Cubic CsKAgAuCl6 from first principles

This crystal was derived from Cs2AgSbCl6 (Fm-3m) by replacing 50% of the Cs by K in an ordered pattern, then replacing Sb by Au.

How was it computed?
Structure relaxed by r2SCAN in the program VASP. Relaxed separately: PBE (VASP), the machine-learned potential PET-OMAD-S and r2SCAN+rVV10 (VASP).

Computing times, on virtual CPUs of a shared server
Method | k-points | One run
r2SCAN (VASP) | 5×5×5 | not given
r2SCAN (GPAW) | 5×5×5 | 6.6 min on 8 CPUs
PBE (VASP) | 5×5×5 | not given
r2SCAN+rVV10 (VASP) | 5×5×5 | not given
PET-OMAD-S | n/a | under 1 s on 1 CPU
One run is the wall time to compute the 10-atom cell from scratch, at fixed geometry with those k-points, plus any analysis of its bands, orbitals and charges, which differs between methods.

A machine-learned potential finds that this structure, once disturbed, distorts and gains at least 60 meV per atom. The density of states is a broadened average over interpolated bands, and can be 20% or more from the value at the Fermi level itself.

What does the calculation predict?
Property | Method and value
Formation energy (eV/atom) | r2SCAN gives −1.226, PBE gives −1.041, PET-OMAD-S gives −1.077
Volume per atom (Å³) | r2SCAN gives 26.65, PBE gives 27.58, PET-OMAD-S gives 25.76, r2SCAN+rVV10 gives 26.11
Density of states at E_F (states/eV per atom) | r2SCAN gives 0.23, PBE gives 0.25, r2SCAN+rVV10 gives 0.22

It has no band gap in r2SCAN, and the states at the Fermi level are mainly Cl p and Au d.

What is known of its stability?
At 0 K, PET-OMAD-S finds it unstable, with imaginary vibration at the zone centre (down to 122i cm⁻¹).

Where are the atoms?
The crystal is cubic (F-43m). Its primitive cell in fractional coordinates:
a, b, c = 7.223, 7.223, 7.223 Å; α, β, γ = 60°, 60°, 60°
Cl 0.7526 0.2474 0.2474
Cl 0.2474 0.2474 0.7526
Cl 0.2474 0.7526 0.7526
Cl 0.2474 0.7526 0.2474
Cl 0.7526 0.2474 0.7526
Cl 0.7526 0.7526 0.2474
Ag 0.5 0.5 0.5
Au 0 0 0
K 0.75 0.75 0.75
Cs 0.25 0.25 0.25